Relaxed structures: LuVO4

The amount of Dy in LuVO4 was varied, by putting it in place of one Lu atom in cells of 48 and 24 atoms. In each cell the atoms and the lattice relaxed.

Dy substituting for Lu in LuVO4 (I41/a), 12.5% Dy, spin-polarized, relaxed in PBEsol:
{"group": "I-4", "cell": {"a": 7.015, "c": 21.931}, "sites": [["Dy", "2c", 0, 0.5, 0.25], ["Lu", "2a", 0, 0, 0], ["Lu", "2b", 0, 0, 0.5], ["Lu", "2d", 0, 0.5, 0.75], ["Lu", "8g", 0.2493, 0.2505, 0.6246], ["O", "8g", 0.0452, 0.1973, 0.9164], ["O", "8g", 0.0459, 0.1968, 0.4161], ["O", "8g", 0.0469, 0.7, 0.1649], ["O", "8g", 0.0472, 0.695, 0.6652], ["O", "8g", 0.0524, 0.2962, 0.5407], ["O", "8g", 0.0527, 0.2965, 0.0408], ["O", "8g", 0.0537, 0.7996, 0.2918], ["O", "8g", 0.055, 0.7958, 0.7904], ["V", "4e", 0, 0, 0.2499], ["V", "4f", 0, 0.5, 0], ["V", "8g", 0.2493, 0.2507, 0.8758]]}

Dy substituting for Lu in LuVO4 (I41/a), 12.5% Dy, spin-polarized, relaxed in HSE06:
{"group": "I-4", "cell": {"a": 7.038, "c": 22.165}, "sites": [["Dy", "2c", 0, 0.5, 0.25], ["Lu", "2a", 0, 0, 0], ["Lu", "2b", 0, 0, 0.5], ["Lu", "2d", 0, 0.5, 0.75], ["Lu", "8g", 0.2493, 0.2504, 0.6245], ["O", "8g", 0.0478, 0.1966, 0.9157], ["O", "8g", 0.0488, 0.1958, 0.4154], ["O", "8g", 0.0498, 0.6992, 0.164], ["O", "8g", 0.0501, 0.6944, 0.6645], ["O", "8g", 0.0533, 0.2989, 0.54], ["O", "8g", 0.0535, 0.2994, 0.04], ["O", "8g", 0.0549, 0.8019, 0.2909], ["O", "8g", 0.0558, 0.7989, 0.7897], ["V", "4e", 0, 0, 0.25], ["V", "4f", 0, 0.5, 0.5], ["V", "8g", 0.2491, 0.2506, 0.8759]]}

Dy substituting for Lu in LuVO4 (I41/a), 25% Dy, spin-polarized, relaxed in PBEsol:
24
Lattice="0.0273 5.4948 3.5131 0.0273 -5.4948 3.5131 7.0251 0 -0.056" pbc="T T T"
O 4.782 -0.484 0.51
Lu 6.154 1.373 0.829
O 0.501 -0.484 1.204
O 5.839 3.225 2.203
O 2.325 -2.256 2.263
O 3.031 0.458 2.261
V 0.889 -1.374 2.628
Lu 4.421 -1.374 2.598
Lu 0.889 4.121 2.629
V 4.421 4.121 2.6
O 5.791 0.487 2.911
O 6.496 -2.27 2.968
O 2.985 3.239 2.965
O 4.098 -3.236 3.972
O 0.56 2.293 4.017
O 1.26 -0.484 4.059
V 6.181 1.373 4.342
V 2.669 -4.12 4.37
Dy 2.669 1.369 4.37
O 4.077 -0.484 4.681
O 4.778 2.293 4.723
O 1.239 -3.236 4.769
O 6.572 0.487 5.773
O 2.306 0.458 6.48
